Relaxed structures: MnCo2Al

In MnCo2Al, every Mn atom was replaced by Ti, V or Hf. Each began in the structure of MnCo2Al, and the atoms and the lattice relaxed within its symmetry.

TiCo2Al (P4/mmm), spin-polarized, relaxed in r2SCAN (VASP) (doubtful):
{"group": "P4/mmm", "cell": {"a": 5.832, "c": 5.783}, "sites": [["Al", "1a", 0, 0, 0], ["Al", "1d", 0.5, 0.5, 0.5], ["Al", "2f", 0, 0.5, 0], ["Co", "8r", 0.2483, 0.2483, 0.2508], ["Ti", "1b", 0, 0, 0.5], ["Ti", "1c", 0.5, 0.5, 0], ["Ti", "2e", 0, 0.5, 0.5]]}

TiCo2Al (P4/mmm), spin-polarized, relaxed in PBEsol (VASP):
{"group": "P4/mmm", "cell": {"a": 5.789, "c": 5.698}, "sites": [["Al", "1a", 0, 0, 0], ["Al", "1d", 0.5, 0.5, 0.5], ["Al", "2f", 0, 0.5, 0], ["Co", "8r", 0.2476, 0.2476, 0.2513], ["Ti", "1b", 0, 0, 0.5], ["Ti", "1c", 0.5, 0.5, 0], ["Ti", "2e", 0, 0.5, 0.5]]}

VCo2Al (P4/mmm), spin-polarized, relaxed in PBEsol (VASP):
{"group": "P4/mmm", "cell": {"a": 5.67, "c": 5.719}, "sites": [["Al", "1a", 0, 0, 0], ["Al", "1d", 0.5, 0.5, 0.5], ["Al", "2f", 0, 0.5, 0], ["Co", "8r", 0.2509, 0.2509, 0.2543], ["V", "1b", 0, 0, 0.5], ["V", "1c", 0.5, 0.5, 0], ["V", "2e", 0, 0.5, 0.5]]}

HfCo2Al (P4/mmm), spin-polarized, relaxed in PBEsol (VASP):
{"group": "P4/mmm", "cell": {"a": 6.006, "c": 5.856}, "sites": [["Al", "1a", 0, 0, 0], ["Al", "1d", 0.5, 0.5, 0.5], ["Al", "2f", 0, 0.5, 0], ["Co", "8r", 0.2461, 0.2461, 0.2431], ["Hf", "1b", 0, 0, 0.5], ["Hf", "1c", 0.5, 0.5, 0], ["Hf", "2e", 0, 0.5, 0.5]]}

TiCo2Al (P4/mmm), held on the lattice of MnCo2Al, relaxed in r2SCAN (VASP):
{"group": "P4/mmm", "cell": {"a": 5.672, "c": 5.658}, "sites": [["Al", "1a", 0, 0, 0], ["Al", "1d", 0.5, 0.5, 0.5], ["Al", "2f", 0, 0.5, 0], ["Co", "8r", 0.2479, 0.2479, 0.25], ["Ti", "1b", 0, 0, 0.5], ["Ti", "1c", 0.5, 0.5, 0], ["Ti", "2e", 0, 0.5, 0.5]]}

TiCo2Al (P4/mmm), held on the lattice of MnCo2Al, relaxed in PBEsol (VASP):
{"group": "P4/mmm", "cell": {"a": 5.638, "c": 5.609}, "sites": [["Al", "1a", 0, 0, 0], ["Al", "1d", 0.5, 0.5, 0.5], ["Al", "2f", 0, 0.5, 0], ["Co", "8r", 0.2478, 0.2478, 0.2505], ["Ti", "1b", 0, 0, 0.5], ["Ti", "1c", 0.5, 0.5, 0], ["Ti", "2e", 0, 0.5, 0.5]]}
